Relaxed structures: TiCuSb

In TiCuSb, one Ti atom in 12 was replaced by Zr, Nb or Hf. All runs used one cell of 36 atoms, in which the atoms and the lattice relaxed.

Zr substituting for Ti in TiCuSb (P63/mmc), 1 in 12, relaxed in PBE (VASP):
{"group": "P-31m", "cell": {"a": 7.846, "c": 11.649}, "sites": [["Cu", "6k", 0, 0.3311, 0.1276], ["Cu", "6k", 0, 0.3341, 0.6238], ["Sb", "6k", 0, 0.3331, 0.3763], ["Sb", "6k", 0, 0.3389, 0.8713], ["Ti", "1b", 0, 0, 0.5], ["Ti", "2c", "1/3", "2/3", 0], ["Ti", "2d", "1/3", "2/3", 0.5], ["Ti", "2e", 0, 0, 0.2551], ["Ti", "4h", "1/3", "2/3", 0.2524], ["Zr", "1a", 0, 0, 0]]}

Nb substituting for Ti in TiCuSb (P63/mmc), 1 in 12, relaxed in PBE (VASP):
{"group": "P-31m", "cell": {"a": 7.865, "c": 11.495}, "sites": [["Cu", "6k", 0, 0.3308, 0.375], ["Cu", "6k", 0, 0.3341, 0.8745], ["Nb", "1b", 0, 0, 0.5], ["Sb", "6k", 0, 0.3326, 0.1255], ["Sb", "6k", 0, 0.336, 0.625], ["Ti", "1a", 0, 0, 0], ["Ti", "2c", "1/3", "2/3", 0], ["Ti", "2d", "1/3", "2/3", 0.5], ["Ti", "2e", 0, 0, 0.2514], ["Ti", "4h", "1/3", "2/3", 0.2509]]}

Hf substituting for Ti in TiCuSb (P63/mmc), 1 in 12, relaxed in PBE (VASP):
{"group": "P-31m", "cell": {"a": 7.853, "c": 11.613}, "sites": [["Cu", "6k", 0, 0.3287, 0.3742], ["Cu", "6k", 0, 0.3344, 0.8762], ["Hf", "1b", 0, 0, 0.5], ["Sb", "6k", 0, 0.3329, 0.1241], ["Sb", "6k", 0, 0.3399, 0.6281], ["Ti", "1a", 0, 0, 0], ["Ti", "2c", "1/3", "2/3", 0], ["Ti", "2d", "1/3", "2/3", 0.5], ["Ti", "2e", 0, 0, 0.2457], ["Ti", "4h", "1/3", "2/3", 0.2482]]}
